Crystal record: CaNi2O3 (Immm)

The starting structure is that of CaCu2O3 (Pmmn), with Cu replaced by Ni.

VASP relaxed the atoms and the lattice in PBE+U, with PBE PAW potentials (O, Ca_pv, Ni_pv), a 520 eV cutoff, Gaussian smearing of 0.05 eV, U = 6.2 eV on Ni d and 5×5×5 k-points along the computed cell's own vectors. r2SCAN was run once at that geometry, with no U, from the same starting spins. The spins are collinear and spin–orbit coupling is left out, so no moment has an orbital part. An atom's moment is the part within a sphere round it, so the atoms' moments needn't add up to the cell's. In a test, such moments on V to Ni lay typically 0.2 to 0.4 μB from measured ordered moments. In a test, a search of spin orders like the one below ended with antiparallel spins for three in four known antiferromagnets, and with parallel ones for seven in eight ferromagnets.

Computing times, on virtual CPUs of a shared server
Method | k-points | Work | Runs | Total CPU time
PBE+U (VASP) | 5×5×5 | 1 cell of 24 atoms, relaxed | 8 | 6.7 h
r2SCAN (VASP) | 5×5×5 | 1 cell of 24 atoms, fixed geometry | 1 | 95 min
A total includes any relaxation, mostly from another method's geometry, and further runs for band edges, spin states, other properties or references, whose cells and meshes can differ.

The atoms moved far, or the cell changed much in shape, as it relaxed. So its bonds may not be those of the starting structure. The PBE+U formation energy is against the pure elements, each relaxed by the same method but with no U on Ni. It includes the fitted corrections of Wang et al. (2021) that the Materials Project uses: −0.687 eV for each O and −2.541 eV for each Ni. In a test on known compounds, such values lay typically 0.05 eV per atom from measured enthalpies, and over 0.18 in one case of ten. It doesn't show whether the crystal is stable against other compounds.

The crystal is orthorhombic (Immm). Its 24-atom cell in extended XYZ format, in Å:
24
Lattice="4.4952 0 3.1127 4.4952 0 -3.1127 0 9.2597 -3.1127" pbc="T T T"
O 2.248 0 0.778
O 4.495 4.63 -0.778
O 4.495 1.709 -0.778
O 6.743 6.339 -2.334
O 6.743 2.92 -2.334
O 4.495 7.55 -0.778
O 6.743 0 0.778
O 4.495 4.63 -3.891
O 4.495 1.709 2.334
O 2.248 6.339 -2.334
O 2.248 2.92 -2.334
O 4.495 7.55 -3.891
Ca 4.495 0 -2.334
Ca 6.743 4.63 -0.778
Ca 4.495 0 0.778
Ca 2.248 4.63 -0.778
Ni 4.495 6.187 -2.334
Ni 4.495 3.073 -2.334
Ni 2.248 7.703 -3.891
Ni 6.743 1.557 -0.778
Ni 4.495 6.187 0.778
Ni 4.495 3.073 0.778
Ni 6.743 7.703 -3.891
Ni 2.248 1.557 -0.778

Spin moments in μB, in the same order of atoms:
PBE+U: 0.00 0.00 0.00 0.00 0.00 0.00 0.00 0.00 0.00 0.00 0.00 0.00 0.00 0.00 0.00 0.00 1.76 1.76 1.76 −1.76 −1.76 −1.76 −1.76 1.76
r2SCAN: 0.00 0.00 0.00 0.00 0.00 0.00 0.00 0.00 0.00 0.00 0.00 0.00 0.00 0.00 0.00 0.00 1.61 1.61 1.61 −1.61 −1.61 −1.61 −1.61 1.61

Property | Method and value
Net spin moment of the 24-atom cell | PBE+U gives 0.00 μB, r2SCAN gives 0.00 μB
Formation energy | PBE+U gives −1.882 eV/atom
Volume | PBE+U gives 10.80 Å³ per atom

In PBE+U the state given has antiparallel spins that cancel, and a gap at the computed k-points. Its spins started with sizes of 3 μB on Ni. The cell was doubled to hold this order. The crystal was first relaxed from a start with parallel spins, and two other patterns of signs were then tried at that geometry. The lower lay 35 meV per atom of Ni below the first state, so it was relaxed in its turn and is the one given. The first had parallel spins, with a net moment of 16.00 μB for this cell. An order that wasn't tried may lie lower. The relaxation kept the symmetry of the atoms and their starting spins. Any distortions of under 0.02 Å were then averaged out. The crystal started in the space group Pmmn and ended in Immm. That change may belong to this one state at 0 K, and need not be seen in a sample.